Relaxed structures: Ni4SiGe3

A uniaxial stress strained Ni4SiGe3 along [100]. Positive strain is tensile. Indices refer to the conventional cell of the ordered crystal (Cm). The atoms and the rest of the lattice relaxed, so that the only stress is the imposed one.

Ni4SiGe3 (Cm), -0.8% uniaxial strain along [100], relaxed in PBEsol:
{"group": "Cm", "cell": {"a": 11.468, "b": 3.727, "c": 4.88, "beta": 101.02}, "sites": [["Ge", "2a", 0.0677, 0.5, 0.2879], ["Ge", "2a", 0.1865, 0, 0.8255], ["Ge", "2a", 0.3143, 0.5, 0.1742], ["Ni", "2a", 0.206, 0, 0.334], ["Ni", "2a", 0.2994, 0.5, 0.6707], ["Ni", "2a", 0.4979, 0.5, 0.5033], ["Ni", "2a", 0.4992, 0.5, 0.9963], ["Si", "2a", 0.429, 0, 0.7081]]}

Ni4SiGe3 (Cm), -1.6% uniaxial strain along [100], relaxed in PBEsol:
{"group": "Cm", "cell": {"a": 11.375, "b": 3.737, "c": 4.889, "beta": 101.01}, "sites": [["Ge", "2a", 0.0675, 0.5, 0.2879], ["Ge", "2a", 0.1869, 0, 0.8262], ["Ge", "2a", 0.3139, 0.5, 0.1737], ["Ni", "2a", 0.2064, 0, 0.3346], ["Ni", "2a", 0.2989, 0.5, 0.6703], ["Ni", "2a", 0.4981, 0.5, 0.5034], ["Ni", "2a", 0.4992, 0.5, 0.9962], ["Si", "2a", 0.4289, 0, 0.7075]]}

Ni4SiGe3 (Cm), -2.4% uniaxial strain along [100], relaxed in PBEsol:
{"group": "Cm", "cell": {"a": 11.283, "b": 3.746, "c": 4.899, "beta": 101.03}, "sites": [["Ge", "2a", 0.0674, 0.5, 0.288], ["Ge", "2a", 0.1874, 0, 0.827], ["Ge", "2a", 0.3135, 0.5, 0.1731], ["Ni", "2a", 0.2069, 0, 0.3353], ["Ni", "2a", 0.2984, 0.5, 0.67], ["Ni", "2a", 0.4982, 0.5, 0.5035], ["Ni", "2a", 0.4993, 0.5, 0.9962], ["Si", "2a", 0.4288, 0, 0.7069]]}

Ni4SiGe3 (Cm), -2.4% uniaxial strain along [100], other dimensions held, relaxed in PBEsol:
{"group": "Cm", "cell": {"a": 11.283, "b": 3.718, "c": 4.867, "beta": 100.78}, "sites": [["Ge", "2a", 0.0677, 0.5, 0.2875], ["Ge", "2a", 0.1869, 0, 0.8268], ["Ge", "2a", 0.3139, 0.5, 0.1733], ["Ni", "2a", 0.207, 0, 0.3351], ["Ni", "2a", 0.2983, 0.5, 0.67], ["Ni", "2a", 0.4982, 0.5, 0.5033], ["Ni", "2a", 0.4992, 0.5, 0.9962], ["Si", "2a", 0.4288, 0, 0.7078]]}
